Relaxed structures: ZnCr2Se4

One point defect at a time was put into ZnCr2Se4: Cr vacancy; Zn vacancy; Se vacancy. The perfect cell has 28 atoms. Its lattice was held, and the atoms relaxed.

ZnCr2Se4 (Fd-3m), spin-polarized, relaxed in r2SCAN (VASP):
{"group": "Fd-3m", "origin": 2, "cell": {"a": 10.533}, "sites": [["Cr", "16d", 0, 0, 0.5], ["Se", "32e", 0.0095, 0.0095, 0.7405], ["Zn", "8a", 0.125, 0.125, 0.125]]}

A neutral Cr vacancy in ZnCr2Se4 (Fd-3m), 28-atom cell, spin-polarized, relaxed in r2SCAN (VASP):
{"group": "P2/m", "cell": {"a": 7.448, "b": 7.448, "c": 10.533, "beta": 90.0}, "sites": [["Cr", "1b", 0, 0.5, 0], ["Cr", "1c", 0, 0, 0.5], ["Cr", "1e", 0.5, 0.5, 0], ["Cr", "4o", 0.2582, 0.246, 0.2549], ["Se", "2m", 0.0208, 0, 0.2589], ["Se", "2m", 0.4855, 0, 0.26], ["Se", "2n", 0.0267, 0.5, 0.239], ["Se", "2n", 0.4878, 0.5, 0.2429], ["Se", "4o", 0.2414, 0.2342, 0.4896], ["Se", "4o", 0.2503, 0.2694, 0.0113], ["Zn", "2m", 0.2546, 0, 0.8777], ["Zn", "2n", 0.2367, 0.5, 0.6229]]}

A neutral Cr vacancy in ZnCr2Se4 (Fd-3m), 28-atom cell, spin-polarized, relaxed in PBE (VASP):
{"group": "P2/m", "cell": {"a": 7.491, "b": 7.491, "c": 10.593, "beta": 90.0}, "sites": [["Cr", "1b", 0, 0.5, 0], ["Cr", "1c", 0, 0, 0.5], ["Cr", "1e", 0.5, 0.5, 0], ["Cr", "4o", 0.2589, 0.245, 0.2563], ["Se", "2m", 0.022, 0, 0.2599], ["Se", "2m", 0.4827, 0, 0.2575], ["Se", "2n", 0.0299, 0.5, 0.2381], ["Se", "2n", 0.4867, 0.5, 0.2426], ["Se", "4o", 0.2426, 0.2307, 0.4881], ["Se", "4o", 0.2496, 0.2722, 0.0133], ["Zn", "2m", 0.2551, 0, 0.8804], ["Zn", "2n", 0.2342, 0.5, 0.6205]]}

A neutral Zn vacancy in ZnCr2Se4 (Fd-3m), 28-atom cell, spin-polarized, relaxed in r2SCAN (VASP):
{"group": "P-4m2", "cell": {"a": 7.448, "c": 10.533}, "sites": [["Cr", "4j", 0, 0.2502, 0.1287], ["Cr", "4k", 0.2404, 0.5, 0.3748], ["Se", "4j", 0, 0.2311, 0.8838], ["Se", "4j", 0, 0.2644, 0.3669], ["Se", "4k", 0.2311, 0.5, 0.1345], ["Se", "4k", 0.2692, 0.5, 0.6148], ["Zn", "1b", 0.5, 0.5, 0], ["Zn", "2g", 0, 0.5, 0.7474]]}

A neutral Zn vacancy in ZnCr2Se4 (Fd-3m), 28-atom cell, spin-polarized, relaxed in PBE (VASP):
{"group": "P-4m2", "cell": {"a": 7.491, "c": 10.593}, "sites": [["Cr", "4j", 0, 0.2499, 0.1292], ["Cr", "4k", 0.2376, 0.5, 0.3753], ["Se", "4j", 0, 0.2292, 0.8853], ["Se", "4j", 0, 0.2652, 0.3661], ["Se", "4k", 0.2286, 0.5, 0.1357], ["Se", "4k", 0.2722, 0.5, 0.614], ["Zn", "1b", 0.5, 0.5, 0], ["Zn", "2g", 0, 0.5, 0.7469]]}

A neutral Se vacancy in ZnCr2Se4 (Fd-3m), 28-atom cell, spin-polarized, relaxed in r2SCAN (VASP):
27
Lattice="0 -5.2663 -5.2663 0 -5.2663 5.2663 -10.5326 0 0" pbc="T T T"
Se -1.23 -4.082 -4.043
Cr -9.227 -3.95 -3.94
Se -6.7 -3.836 -3.831
Zn -2.587 -2.682 -2.584
Se -1.421 -6.686 -1.427
Se -9.115 -3.856 -1.41
Se -6.7 -1.435 -1.43
Cr -6.574 -3.979 -1.287
Cr -9.227 -1.326 -1.316
Cr -3.915 -6.582 -1.19
Se -6.449 -6.499 -1.225
Se -4.04 -4.061 -1.206
Se -1.23 -1.224 -1.185
Zn -0.018 -5.258 -0.008
Se -6.449 -4.041 1.233
Se -9.214 -1.213 1.213
Cr -6.594 -6.58 1.313
Se -4.065 -6.587 1.32
Cr -3.915 -4.076 1.315
Cr -1.195 -1.341 1.341
Se -9.138 -6.678 1.412
Se -1.421 -3.839 1.42
Zn -7.876 -2.651 2.651
Se -3.833 -3.801 3.801
Cr -1.294 -3.957 3.957
Se -9.304 -4.057 4.057
Zn -5.621 -4.888 4.888

A neutral Se vacancy in ZnCr2Se4 (Fd-3m), 28-atom cell, spin-polarized, relaxed in PBE (VASP):
27
Lattice="0 -5.2967 -5.2967 0 -5.2967 5.2967 -10.5934 0 0" pbc="T T T"
Se -1.229 -4.123 -4.075
Cr -9.28 -3.976 -3.962
Se -6.753 -3.847 -3.842
Zn -2.594 -2.695 -2.602
Se -1.438 -6.735 -1.446
Se -9.155 -3.869 -1.428
Se -6.753 -1.455 -1.45
Cr -6.611 -4.001 -1.295
Cr -9.28 -1.335 -1.321
Cr -3.935 -6.614 -1.195
Se -6.472 -6.525 -1.219
Se -4.071 -4.093 -1.204
Se -1.229 -1.222 -1.174
Zn -0.008 -5.291 -0.006
Se -6.472 -4.077 1.229
Se -9.289 -1.215 1.215
Cr -6.639 -6.617 1.32
Se -4.1 -6.607 1.31
Cr -3.935 -4.102 1.317
Se -9.184 -6.73 1.434
Se -1.438 -3.851 1.438
Cr -1.197 -1.355 1.355
Zn -7.915 -2.672 2.672
Se -3.847 -3.803 3.803
Cr -1.303 -3.98 3.98
Se -9.368 -4.094 4.094
Zn -5.658 -4.911 4.911
